Relaxed structures: Ti3Co2Ni2Si5

Biaxial strain was applied to Ti3Co2Ni2Si5 in the (001) plane. Positive strain is tensile. Indices refer to the conventional cell of the ordered crystal (Pmm2). The atoms and the rest of the lattice relaxed, so that the only stress is the imposed one.

Ti3Co2Ni2Si5 (Pmm2), +1% biaxial strain in the (001) plane, relaxed in PBE:
{"group": "Pmm2", "cell": {"a": 3.87, "b": 3.937, "c": 11.274}, "sites": [["Co", "1a", 0, 0, 0.4926], ["Co", "1d", 0.5, 0.5, 0.749], ["Ni", "1a", 0, 0, 0.0034], ["Ni", "1d", 0.5, 0.5, 0.2557], ["Si", "1b", 0, 0.5, 0.1295], ["Si", "1b", 0, 0.5, 0.376], ["Si", "1c", 0.5, 0, 0.3764], ["Si", "1c", 0.5, 0, 0.625], ["Si", "1c", 0.5, 0, 0.8695], ["Ti", "1b", 0, 0.5, 0.616], ["Ti", "1b", 0, 0.5, 0.8829], ["Ti", "1c", 0.5, 0, 0.124]]}

Ti3Co2Ni2Si5 (Pmm2), +2% biaxial strain in the (001) plane, relaxed in PBE:
{"group": "Pmm2", "cell": {"a": 3.908, "b": 3.976, "c": 11.17}, "sites": [["Co", "1a", 0, 0, 0.4918], ["Co", "1d", 0.5, 0.5, 0.7488], ["Ni", "1a", 0, 0, 0.0039], ["Ni", "1d", 0.5, 0.5, 0.2561], ["Si", "1b", 0, 0.5, 0.1303], ["Si", "1b", 0, 0.5, 0.3749], ["Si", "1c", 0.5, 0, 0.3772], ["Si", "1c", 0.5, 0, 0.6246], ["Si", "1c", 0.5, 0, 0.8693], ["Ti", "1b", 0, 0.5, 0.6158], ["Ti", "1b", 0, 0.5, 0.8833], ["Ti", "1c", 0.5, 0, 0.1239]]}

Ti3Co2Ni2Si5 (Pmm2), +3% biaxial strain in the (001) plane, relaxed in PBE:
{"group": "Pmm2", "cell": {"a": 3.947, "b": 4.015, "c": 11.07}, "sites": [["Co", "1a", 0, 0, 0.4909], ["Co", "1d", 0.5, 0.5, 0.7487], ["Ni", "1a", 0, 0, 0.0044], ["Ni", "1d", 0.5, 0.5, 0.2565], ["Si", "1b", 0, 0.5, 0.1311], ["Si", "1b", 0, 0.5, 0.3737], ["Si", "1c", 0.5, 0, 0.3781], ["Si", "1c", 0.5, 0, 0.6242], ["Si", "1c", 0.5, 0, 0.8691], ["Ti", "1b", 0, 0.5, 0.6157], ["Ti", "1b", 0, 0.5, 0.8836], ["Ti", "1c", 0.5, 0, 0.124]]}

Ti3Co2Ni2Si5 (Pmm2), +3% biaxial strain in the (001) plane, other dimensions held, relaxed in PBE:
{"group": "Pmm2", "cell": {"a": 3.947, "b": 4.015, "c": 11.381}, "sites": [["Co", "1a", 0, 0, 0.4919], ["Co", "1d", 0.5, 0.5, 0.749], ["Ni", "1a", 0, 0, 0.0038], ["Ni", "1d", 0.5, 0.5, 0.2559], ["Si", "1b", 0, 0.5, 0.1297], ["Si", "1b", 0, 0.5, 0.376], ["Si", "1c", 0.5, 0, 0.3767], ["Si", "1c", 0.5, 0, 0.6249], ["Si", "1c", 0.5, 0, 0.8696], ["Ti", "1b", 0, 0.5, 0.6156], ["Ti", "1b", 0, 0.5, 0.8831], ["Ti", "1c", 0.5, 0, 0.1238]]}
